Computed properties of SrPd3Li2 (P6/mmm)

This crystal was derived from SrPd3Au2 (P6/mmm) by replacing Au by Li.

How was it computed?
The geometry is from r2SCAN (VASP, 520 eV cutoff) under symmetry constraints. Values from PBEsol (VASP) and the machine-learned potential PET-OMat-S follow a separate relaxation.

Computing times, on virtual CPUs of a shared Intel Xeon server
Method | k-points | One run
r2SCAN (VASP) | 8×8×9 | not given
PBEsol (VASP) | 8×8×9 | not given
M11-L (VASP) | 8×8×9 | not given
SCAN (GPAW) | 8×8×9 | 2.5 min on 6 CPUs
PET-OMat-S | n/a | under 1 s on 1 CPU
One run is the wall time to compute the 6-atom cell from scratch, at fixed geometry with those k-points, plus any analysis of its bands, orbitals and charges, which differs between methods.

Optical values are for the mean permittivity over polarisations, from direct transitions, broadened by 0.1 eV or more, and lack excitons, local fields and phonons. They have a k-mesh of their own (14×14×14), which can leave them a few per cent off. Free electrons have Gaussian fillings of 0.2 eV here, and an assumed damping of 0.1 eV. In tests on known metals, the reflectance of orange or red light was typically 5 points off, but up to 30 in coloured ones such as copper and gold. In tests on known crystals, the index and extinction at 193 nm were typically 0.1 off, and at times 0.6. The density of states is a broadened average over interpolated bands, and can be 20% or more from the value at the Fermi level itself.

Where are the atoms?
data_SrPd3Li2
_symmetry_space_group_name_H-M 'P6/mmm'
_symmetry_Int_Tables_number 191
_cell_length_a 5.53
_cell_length_b 5.53
_cell_length_c 3.996
_cell_angle_alpha 90
_cell_angle_beta 90
_cell_angle_gamma 120
loop_
_atom_site_label
_atom_site_fract_x
_atom_site_fract_y
_atom_site_fract_z
Sr1 0 0 0
Pd1 0 0.5 0.5
Li1 0.3333 0.6667 0

What does the calculation predict?
Property | r2SCAN | PBEsol | PET-OMat-S
Formation energy (eV/atom) | −0.540 | −0.482 | −0.534
Volume per atom (Å³) | 17.64 | 17.20 | 18.10
Reflectance at 589 nm (%) | 54.1 | 54.3 | n/a
Refractive index at 589 nm | 2.35 | 2.44 | n/a
Extinction coefficient at 193 nm | 1.55 | 1.48 | n/a
Bulk modulus (GPa) | n/a | n/a | 64
Density of states at E_F (states/eV per atom) | 0.26 | 0.28 | n/a
Highest phonon at Γ (cm⁻¹) | n/a | 466 | 440

It has no band gap in r2SCAN, and the states at the Fermi level are mainly Pd d and Pd p.

What is known of its stability?
At 0 K, PBEsol finds no imaginary vibration at the zone centre.